Orthorhombic MgZnSe2 from first principles

This crystal was modelled from MgZnSe2 (I-42d) by rearranging the Mg and Zn atoms into a pattern of space group Aem2.

VASP relaxed the cell in HSE06, with PBE PAW potentials (Mg, Zn, Se), a 450 eV cutoff, Gaussian smearing of 0.02 eV, 25% exact exchange screened at 0.2 1/Å, and energies, forces and stresses corrected to twice the k-points along each axis by r2SCAN's change. A copy was also relaxed with r2SCAN (VASP).

Computing times, on virtual CPUs of a shared Intel Xeon server
Method | k-points | One run
HSE06 (VASP) | 2×2×2 | 6.3 min on 8 CPUs
r2SCAN (VASP) | 4×4×3 | 4 min on 6 CPUs
MS2 (VASP) | 4×4×3 | 13 min on 2 CPUs
CAM-B3LYP (VASP) | 2×2×2 | 3.8 min on 6 CPUs
One run is the wall time to compute the 16-atom cell from scratch, at fixed geometry with those k-points, plus any analysis of its bands, orbitals and charges, which differs between methods. Semilocal runs correct the energies, forces and stresses of HSE06 (VASP) for a coarse k-mesh, and a single run's time leaves them out.

The HSE06 k-mesh is coarse, which can put its gap about 0.05 eV off.

The crystal is orthorhombic (Aem2). Its primitive cell in fractional coordinates:
a, b, c = 7.121, 7.121, 8.252 Å; α, β, γ = 90°, 90°, 70.64°
Mg 0.0002 0.5002 0.7446
Mg 0.5002 0.0002 0.2554
Mg 0.9991 0.9991 0
Mg 0.4991 0.4991 0
Zn 0.5011 0.5011 0.5
Zn 0.5001 0.0001 0.7446
Zn 0.0001 0.5001 0.2554
Zn 0.0011 0.0011 0.5
Se 0.6182 0.6317 0.7435
Se 0.1182 0.1317 0.2565
Se 0.6305 0.1305 0.507
Se 0.1192 0.6192 0.0066
Se 0.1317 0.1182 0.7435
Se 0.6317 0.6182 0.2565
Se 0.6192 0.1192 0.9934
Se 0.1305 0.6305 0.493

Property | HSE06 | r2SCAN
Band gap (eV) | 2.96 | 2.55
Formation energy (eV/atom) | −1.134 | −1.147
Volume per atom (Å³) | 24.67 | 24.43

In HSE06 the gap is direct in this ordered cell; the valence edge is mainly Se p; the conduction edge is mainly Se s and Zn s. CAM-B3LYP typically makes a semiconductor's gap 2.5 eV too wide. The hybrid CAM-B3LYP in the program VASP disagrees on the band gap, giving 5.63 eV. Local-orbital PBEsol+D3(BJ) in the program GPAW disagrees on the band gap, giving 1.72 eV.

At 0 K, PBEsol in the program VASP finds no imaginary vibration at the zone centre.